Relaxed structures: Li2H2OS

In Li2H2OS, every Li atom was replaced by Na, Cu or Ag. Each began in the structure of Li2H2OS, and the atoms and the lattice relaxed within its symmetry.

Na2H2OS (Pm), unstable to distortion according to a learned potential, relaxed in PBE (Quantum ESPRESSO) (doubtful):
{"group": "Pm", "cell": {"a": 3.849, "b": 4.092, "c": 5.875, "beta": 98.96}, "sites": [["H", "1a", 0.0683, 0, 0.4073], ["H", "1b", 0.0795, 0.5, 0.6458], ["Na", "1a", 0.5905, 0, 0.7553], ["Na", "1b", 0.2309, 0.5, 0.1503], ["O", "1b", 0.2801, 0.5, 0.7711], ["S", "1a", 0.7508, 0, 0.2702]]}
